Relaxed structures: AgBiS2

In AgBiS2, every Ag atom was replaced by Na, Cu or Au. Each began in the structure of AgBiS2, and the atoms and the lattice relaxed within its symmetry.

CuBiS2 (R-3m), unstable to distortion according to a learned potential, relaxed in PBEsol (VASP):
{"group": "R-3m", "cell": {"a": 3.841, "c": 17.904}, "sites": [["Bi", "3b", 0, 0, 0.5], ["Cu", "3a", 0, 0, 0], ["S", "6c", 0, 0, 0.2641]]}

NaBiS2 (R-3m), held on the lattice of AgBiS2, relaxed in PBEsol (VASP):
{"group": "R-3m", "cell": {"a": 3.989, "c": 18.478}, "sites": [["Bi", "3b", 0, 0, 0.5], ["Na", "3a", 0, 0, 0], ["S", "6c", 0, 0, 0.2509]]}
